Computed properties of Mg2ScBiO6 (P4/mmm)

Mg2ScBiO6 was built from Sr2ScNbO6 (P4/mmm; itself made from SrTiO3 by substitution) by replacing Nb by Bi, then replacing Sr by Mg.

The geometry is from PBE (VASP, 520 eV cutoff) under symmetry constraints. Values from the machine-learned potential MACE-MPA-0 follow a separate relaxation.

Computing times, on virtual CPUs of a shared server
Method | k-points | One run
PBE (VASP) | 8×8×4 | 5.2 min on 1 CPU
MACE-MPA-0 | n/a | under 1 s on 1 CPU
One run is the wall time to compute the 10-atom cell from scratch, at fixed geometry with those k-points, plus any analysis of its bands, orbitals and charges, which differs between methods.

A machine-learned potential finds that this structure, once disturbed, distorts and gains at least 505 meV per atom. The density of states is a broadened average over interpolated bands, and can be 20% or more from the value at the Fermi level itself. The orbitals' densities at the program's own Fermi level add up to more than the PBE density of states. Two such values in three are over 10% too low, and some by half.

Formation energy (eV/atom): PBE gives −1.656, MACE-MPA-0 gives −1.796
Volume per atom (Å³): PBE gives 13.72, MACE-MPA-0 gives 13.75
Density of states at E_F (states/eV per atom): PBE gives 0.03

It has no band gap in PBE, and the states at the Fermi level are mainly O p.

At 0 K, MACE-MPA-0 finds it unstable, with imaginary vibration at the zone centre (down to 242i cm⁻¹).

The crystal is tetragonal (P4/mmm). Its primitive cell in fractional coordinates:
a, b, c = 4.081, 4.081, 8.238 Å; α, β, γ = 90°, 90°, 90°
O 0 0.5 0
O 0.5 0 0
O 0.5 0.5 0.7481
O 0 0.5 0.5
O 0.5 0 0.5
O 0.5 0.5 0.2519
Sc 0.5 0.5 0.5
Mg 0 0 0.6795
Mg 0 0 0.3205
Bi 0.5 0.5 0